Relaxed structures: Li2TaNbO6

Biaxial strain was applied to Li2TaNbO6 in the (0001) plane. Positive strain is tensile. The atoms and the rest of the lattice relaxed, so that the only stress is the imposed one.

Li2TaNbO6 (R3), -1.5% biaxial strain in the (0001) plane, relaxed in PBE (VASP):
{"group": "R3", "cell": {"a": 5.171, "c": 14.52}, "sites": [["Li", "3a", 0, 0, 0.3595], ["Li", "3a", 0, 0, 0.6458], ["Nb", "3a", 0, 0, 0.8541], ["O", "9b", 0.0175, 0.6419, 0.4218], ["O", "9b", 0.0423, 0.3502, 0.9098], ["Ta", "3a", 0, 0, 0.146]]}

Li2TaNbO6 (R3), -0.75% biaxial strain in the (0001) plane, relaxed in PBE (VASP):
{"group": "R3", "cell": {"a": 5.211, "c": 14.484}, "sites": [["Li", "3a", 0, 0, 0.3547], ["Li", "3a", 0, 0, 0.6397], ["Nb", "3a", 0, 0, 0.1461], ["O", "9b", 0.016, 0.3775, 0.4237], ["O", "9b", 0.0439, 0.694, 0.9115], ["Ta", "3a", 0, 0, 0.8538]]}

Li2TaNbO6 (R3), +0.75% biaxial strain in the (0001) plane, relaxed in PBE (VASP):
{"group": "R3", "cell": {"a": 5.289, "c": 14.424}, "sites": [["Li", "3a", 0, 0, 0.3552], ["Li", "3a", 0, 0, 0.6386], ["Nb", "3a", 0, 0, 0.1465], ["O", "9b", 0.0143, 0.3814, 0.424], ["O", "9b", 0.0473, 0.6992, 0.9114], ["Ta", "3a", 0, 0, 0.8536]]}

Li2TaNbO6 (R3), +1.5% biaxial strain in the (0001) plane, other dimensions held, relaxed in PBE (VASP):
{"group": "R3", "cell": {"a": 5.329, "c": 14.453}, "sites": [["Li", "3a", 0, 0, 0.3617], ["Li", "3a", 0, 0, 0.645], ["Nb", "3a", 0, 0, 0.8534], ["O", "9b", 0.0138, 0.6313, 0.4221], ["O", "9b", 0.0502, 0.3468, 0.909], ["Ta", "3a", 0, 0, 0.1465]]}
